Relaxed structures: Y4PtIn3

The outermost plane of Y on both faces of a (110) film of Y4PtIn3 was replaced by Sc, La or Lu. The film has 32 atoms in its cell. They relaxed, at the in-plane lattice that an earlier step gave it.

A (110) film of Y4PtIn3, about 10 Å thick (on the ordered crystal's own axes), relaxed in PBEsol:
32
Lattice="15.7905 0 0 0 4.9639 0 0 0 20.476" pbc="T T F"
Y 5.887 2.482 6.39
Y 9.904 2.482 6.39
In 7.895 0 6.531
Y 1.672 2.482 6.499
Y 14.118 2.482 6.499
In 3.843 0 6.56
In 11.947 0 6.56
Pt 0 0 6.828
Pt 0 2.482 8.858
In 3.804 2.482 8.89
In 7.895 2.482 8.911
In 11.986 2.482 8.89
Y 1.672 0 9.04
Y 14.118 0 9.04
Y 5.833 0 9.067
Y 9.958 0 9.067
Y 1.672 2.482 11.436
Y 5.833 2.482 11.409
Y 9.958 2.482 11.409
Y 14.118 2.482 11.436
Pt 0 0 11.618
In 3.804 0 11.586
In 7.895 0 11.565
In 11.986 0 11.586
Pt 0 2.482 13.648
In 3.843 2.482 13.916
In 7.895 2.482 13.945
In 11.947 2.482 13.916
Y 1.672 0 13.977
Y 14.118 0 13.977
Y 5.887 0 14.086
Y 9.904 0 14.086

A (110) film of Y4PtIn3, about 10 Å thick (on the ordered crystal's own axes), relaxed in r2SCAN:
32
Lattice="15.7905 0 0 0 4.9639 0 0 0 20.476" pbc="T T F"
Y 5.889 2.482 6.27
Y 9.901 2.482 6.27
In 7.895 0 6.442
Y 1.684 2.482 6.434
Y 14.107 2.482 6.434
In 3.853 0 6.479
In 11.937 0 6.479
Pt 0 0 6.779
Pt 0 2.482 8.853
In 3.821 2.482 8.855
In 7.895 2.482 8.862
In 11.969 2.482 8.855
Y 1.679 0 9.018
Y 5.843 0 9.039
Y 9.947 0 9.039
Y 14.112 0 9.018
Y 5.843 2.482 11.437
Y 9.947 2.482 11.437
Y 1.679 2.482 11.458
Y 14.112 2.482 11.458
Pt 0 0 11.623
In 3.821 0 11.621
In 7.895 0 11.614
In 11.969 0 11.621
Pt 0 2.482 13.697
Y 1.684 0 14.042
Y 14.107 0 14.042
In 3.853 2.482 13.997
In 7.895 2.482 14.034
In 11.937 2.482 13.997
Y 5.889 0 14.206
Y 9.901 0 14.206

A (110) film of Y4PtIn3, about 10 Å thick (on the ordered crystal's own axes), with Sc for the outermost Y, relaxed in PBEsol:
32
Lattice="15.7905 0 0 0 4.9639 0 0 0 20.6969" pbc="T T F"
In 3.796 0 6.658
In 7.895 0 6.722
In 11.995 0 6.658
Sc 1.553 2.482 6.777
Sc 5.903 2.482 6.782
Sc 9.888 2.482 6.782
Sc 14.238 2.482 6.777
Pt 0 0 6.979
Pt 0 2.482 8.934
In 3.759 2.482 8.935
In 12.032 2.482 8.935
Y 1.682 0 9.147
Y 14.109 0 9.147
In 7.895 2.482 9.071
Y 5.783 0 9.178
Y 10.008 0 9.178
Y 1.682 2.482 11.55
Y 5.783 2.482 11.519
Y 10.008 2.482 11.519
Y 14.109 2.482 11.55
In 7.895 0 11.626
Pt 0 0 11.763
In 3.759 0 11.762
In 12.032 0 11.762
Pt 0 2.482 13.718
Sc 1.553 0 13.92
Sc 5.903 0 13.915
Sc 9.888 0 13.915
Sc 14.238 0 13.92
In 3.796 2.482 14.039
In 7.895 2.482 13.974
In 11.995 2.482 14.039

A (110) film of Y4PtIn3, about 10 Å thick (on the ordered crystal's own axes), with Sc for the outermost Y, relaxed in r2SCAN:
32
Lattice="15.7905 0 0 0 4.9639 0 0 0 20.6969" pbc="T T F"
In 7.895 0 6.465
In 3.873 0 6.578
In 11.918 0 6.578
Sc 6.092 2.482 6.64
Sc 9.699 2.482 6.64
Sc 1.556 2.482 6.724
Sc 14.234 2.482 6.724
Pt 0 0 6.946
In 3.814 2.482 8.829
In 11.976 2.482 8.829
Pt 0 2.482 8.922
Y 1.71 0 9.124
Y 5.805 0 9.14
Y 9.986 0 9.14
Y 14.081 0 9.124
In 7.895 2.482 9.112
In 7.895 0 11.585
Y 1.71 2.482 11.573
Y 5.805 2.482 11.557
Y 9.986 2.482 11.557
Y 14.081 2.482 11.573
Pt 0 0 11.775
In 3.814 0 11.868
In 11.976 0 11.868
Pt 0 2.482 13.75
Sc 1.556 0 13.972
Sc 14.234 0 13.972
Sc 6.092 0 14.057
Sc 9.699 0 14.057
In 3.873 2.482 14.119
In 11.918 2.482 14.119
In 7.895 2.482 14.232

A (110) film of Y4PtIn3, about 10 Å thick (on the ordered crystal's own axes), with La for the outermost Y, relaxed in PBEsol:
32
Lattice="15.7905 0 0 0 4.9639 0 0 0 20.6969" pbc="T T F"
La 5.851 2.482 6.236
La 9.94 2.482 6.236
La 1.675 2.482 6.433
La 14.115 2.482 6.433
In 7.895 0 6.722
In 3.853 0 6.758
In 11.938 0 6.758
Pt 0 0 6.908
In 7.895 2.482 8.938
Pt 0 2.482 8.996
In 3.823 2.482 8.989
In 11.968 2.482 8.989
Y 1.675 0 9.181
Y 5.854 0 9.194
Y 9.937 0 9.194
Y 14.115 0 9.181
Y 1.675 2.482 11.516
Y 5.854 2.482 11.503
Y 9.937 2.482 11.503
Y 14.115 2.482 11.516
Pt 0 0 11.701
In 3.823 0 11.708
In 11.968 0 11.708
In 7.895 0 11.759
Pt 0 2.482 13.789
In 3.853 2.482 13.939
In 11.938 2.482 13.939
In 7.895 2.482 13.975
La 1.675 0 14.264
La 14.115 0 14.264
La 5.851 0 14.461
La 9.94 0 14.461

A (110) film of Y4PtIn3, about 10 Å thick (on the ordered crystal's own axes), with La for the outermost Y, relaxed in r2SCAN:
32
Lattice="15.7905 0 0 0 4.9639 0 0 0 20.6969" pbc="T T F"
La 5.858 2.482 6.074
La 9.932 2.482 6.074
La 1.688 2.482 6.357
La 14.102 2.482 6.357
In 7.895 0 6.648
In 3.883 0 6.689
In 11.907 0 6.689
Pt 0 0 6.859
In 3.85 2.482 8.935
In 7.895 2.482 8.855
In 11.94 2.482 8.935
Pt 0 2.482 9.039
Y 1.69 0 9.152
Y 5.873 0 9.174
Y 9.917 0 9.174
Y 14.101 0 9.152
Y 1.69 2.482 11.545
Y 5.873 2.482 11.523
Y 9.917 2.482 11.523
Y 14.101 2.482 11.545
Pt 0 0 11.658
In 3.85 0 11.761
In 7.895 0 11.842
In 11.94 0 11.761
Pt 0 2.482 13.838
In 3.883 2.482 14.008
In 7.895 2.482 14.049
In 11.907 2.482 14.008
La 1.688 0 14.34
La 14.102 0 14.34
La 5.858 0 14.623
La 9.932 0 14.623

A (110) film of Y4PtIn3, about 10 Å thick (on the ordered crystal's own axes), with Lu for the outermost Y, relaxed in PBEsol:
32
Lattice="15.7905 0 0 0 4.9639 0 0 0 20.6969" pbc="T T F"
In 3.845 0 6.635
In 7.895 0 6.592
In 11.946 0 6.635
Lu 5.93 2.482 6.591
Lu 9.861 2.482 6.591
Lu 1.627 2.482 6.677
Lu 14.163 2.482 6.677
Pt 0 0 6.938
Pt 0 2.482 8.968
In 3.798 2.482 8.986
In 11.992 2.482 8.986
Y 1.68 0 9.137
Y 14.111 0 9.137
In 7.895 2.482 9.082
Y 5.815 0 9.153
Y 9.975 0 9.153
Y 5.815 2.482 11.544
Y 9.975 2.482 11.544
In 7.895 0 11.615
Y 1.68 2.482 11.56
Y 14.111 2.482 11.56
Pt 0 0 11.729
In 3.798 0 11.711
In 11.992 0 11.711
Pt 0 2.482 13.759
Lu 1.627 0 14.02
Lu 14.163 0 14.02
Lu 5.93 0 14.106
Lu 9.861 0 14.106
In 3.845 2.482 14.061
In 7.895 2.482 14.105
In 11.946 2.482 14.061

A (110) film of Y4PtIn3, about 10 Å thick (on the ordered crystal's own axes), with Lu for the outermost Y, relaxed in r2SCAN:
32
Lattice="15.7905 0 0 0 4.9639 0 0 0 20.6969" pbc="T T F"
In 7.895 0 6.485
Lu 5.947 2.482 6.491
Lu 9.844 2.482 6.491
In 3.861 0 6.553
In 11.93 0 6.553
Lu 1.64 2.482 6.613
Lu 14.15 2.482 6.613
Pt 0 0 6.887
Pt 0 2.482 8.928
In 3.81 2.482 8.946
In 11.981 2.482 8.946
Y 1.683 0 9.117
Y 5.822 0 9.126
Y 9.968 0 9.126
Y 14.108 0 9.117
In 7.895 2.482 9.051
In 7.895 0 11.646
Y 1.683 2.482 11.579
Y 5.822 2.482 11.571
Y 9.968 2.482 11.571
Y 14.108 2.482 11.579
Pt 0 0 11.769
In 3.81 0 11.75
In 11.981 0 11.75
Pt 0 2.482 13.81
Lu 1.64 0 14.084
Lu 14.15 0 14.084
In 3.861 2.482 14.144
In 11.93 2.482 14.144
Lu 5.947 0 14.205
Lu 9.844 0 14.205
In 7.895 2.482 14.211
